Relaxed structures: Zr6PtIn

In Zr6PtIn, one Zr atom in 24 was replaced by Hf or W. All runs used one cell of 32 atoms, in which the atoms and the lattice relaxed.

Zr6PtIn (Pm-3), relaxed in PBEsol:
{"group": "Pm-3", "cell": {"a": 5.468}, "sites": [["In", "1b", 0.5, 0.5, 0.5], ["Pt", "1a", 0, 0, 0], ["Zr", "6g", 0, 0.2432, 0.5]]}

Zr6PtIn (Pm-3), relaxed in r2SCAN+rVV10:
{"group": "Pm-3", "cell": {"a": 5.514}, "sites": [["In", "1b", 0.5, 0.5, 0.5], ["Pt", "1a", 0, 0, 0], ["Zr", "6g", 0, 0.2421, 0.5]]}

Hf substituting for Zr in Zr6PtIn (Pm-3), 1 in 24, relaxed in r2SCAN:
{"group": "Imm2", "cell": {"a": 11.05, "b": 11.059, "c": 11.077}, "sites": [["Hf", "2b", 0, 0.5, 0.8719], ["In", "4d", 0, 0.2498, 0.4998], ["In", "4d", 0, 0.2504, 0.0003], ["Pt", "4c", 0.2479, 0.5, 0.7505], ["Pt", "4c", 0.2496, 0, 0.75], ["Zr", "2a", 0, 0, 0.1292], ["Zr", "2a", 0, 0, 0.3714], ["Zr", "2a", 0, 0, 0.6294], ["Zr", "2a", 0, 0, 0.8708], ["Zr", "2b", 0, 0.5, 0.1295], ["Zr", "2b", 0, 0.5, 0.3709], ["Zr", "2b", 0, 0.5, 0.6272], ["Zr", "8e", 0.1285, 0.2519, 0.7501], ["Zr", "8e", 0.1291, 0.2502, 0.2501], ["Zr", "8e", 0.2493, 0.3792, 0.9999], ["Zr", "8e", 0.2496, 0.1211, 0.9996]]}

Hf substituting for Zr in Zr6PtIn (Pm-3), 1 in 24, relaxed in PBEsol:
{"group": "Imm2", "cell": {"a": 10.922, "b": 10.929, "c": 10.945}, "sites": [["Hf", "2b", 0, 0.5, 0.8721], ["In", "4d", 0, 0.2498, 0.4998], ["In", "4d", 0, 0.2503, 0.0003], ["Pt", "4c", 0.2484, 0.5, 0.7504], ["Pt", "4c", 0.2496, 0, 0.7501], ["Zr", "2a", 0, 0, 0.1287], ["Zr", "2a", 0, 0, 0.3717], ["Zr", "2a", 0, 0, 0.6288], ["Zr", "2a", 0, 0, 0.8715], ["Zr", "2b", 0, 0.5, 0.1289], ["Zr", "2b", 0, 0.5, 0.3714], ["Zr", "2b", 0, 0.5, 0.6267], ["Zr", "8e", 0.128, 0.2515, 0.75], ["Zr", "8e", 0.1286, 0.2501, 0.2501], ["Zr", "8e", 0.2494, 0.3787, 0.9999], ["Zr", "8e", 0.2497, 0.1216, 0.9997]]}

W substituting for Zr in Zr6PtIn (Pm-3), 1 in 24, relaxed in r2SCAN:
{"group": "Imm2", "cell": {"a": 11.017, "b": 11.019, "c": 11.019}, "sites": [["In", "4c", 0.249, 0.5, 0.7507], ["In", "4c", 0.2494, 0.5, 0.2491], ["Pt", "4d", 0, 0.2506, 0.5019], ["Pt", "4d", 0, 0.2507, 0.0018], ["W", "2b", 0, 0.5, 0.8719], ["Zr", "2a", 0, 0, 0.1203], ["Zr", "2a", 0, 0, 0.3802], ["Zr", "2a", 0, 0, 0.6207], ["Zr", "2a", 0, 0, 0.8781], ["Zr", "2b", 0, 0.5, 0.1117], ["Zr", "2b", 0, 0.5, 0.3785], ["Zr", "2b", 0, 0.5, 0.6284], ["Zr", "8e", 0.1203, 0.2536, 0.7525], ["Zr", "8e", 0.1208, 0.2503, 0.2509], ["Zr", "8e", 0.2424, 0.3724, 0.9968], ["Zr", "8e", 0.2486, 0.371, 0.5006]]}

W substituting for Zr in Zr6PtIn (Pm-3), 1 in 24, relaxed in PBEsol:
{"group": "Imm2", "cell": {"a": 10.891, "b": 10.892, "c": 10.892}, "sites": [["In", "4d", 0, 0.2503, 0.5008], ["In", "4d", 0, 0.251, 0.9993], ["Pt", "4c", 0.2481, 0.5, 0.7492], ["Pt", "4c", 0.2499, 0, 0.7482], ["W", "2b", 0, 0.5, 0.8767], ["Zr", "2a", 0, 0, 0.1294], ["Zr", "2a", 0, 0, 0.3723], ["Zr", "2a", 0, 0, 0.629], ["Zr", "2a", 0, 0, 0.8709], ["Zr", "2b", 0, 0.5, 0.1215], ["Zr", "2b", 0, 0.5, 0.3714], ["Zr", "2b", 0, 0.5, 0.6368], ["Zr", "8e", 0.1272, 0.2565, 0.7529], ["Zr", "8e", 0.1285, 0.2507, 0.2493], ["Zr", "8e", 0.2467, 0.3792, 0.998], ["Zr", "8e", 0.2497, 0.3786, 0.4991]]}

W substituting for Zr in Zr6PtIn (Pm-3), 1 in 24, relaxed in r2SCAN+rVV10:
{"group": "Imm2", "cell": {"a": 10.977, "b": 10.979, "c": 10.979}, "sites": [["In", "4c", 0.249, 0.5, 0.7507], ["In", "4c", 0.2495, 0.5, 0.2491], ["Pt", "4d", 0, 0.2504, 0.502], ["Pt", "4d", 0, 0.2509, 0.0016], ["W", "2b", 0, 0.5, 0.8721], ["Zr", "2a", 0, 0, 0.1204], ["Zr", "2a", 0, 0, 0.3801], ["Zr", "2a", 0, 0, 0.6207], ["Zr", "2a", 0, 0, 0.8781], ["Zr", "2b", 0, 0.5, 0.112], ["Zr", "2b", 0, 0.5, 0.3786], ["Zr", "2b", 0, 0.5, 0.6282], ["Zr", "8e", 0.1203, 0.2535, 0.7525], ["Zr", "8e", 0.1208, 0.2503, 0.2509], ["Zr", "8e", 0.2427, 0.3724, 0.9968], ["Zr", "8e", 0.2487, 0.371, 0.5006]]}
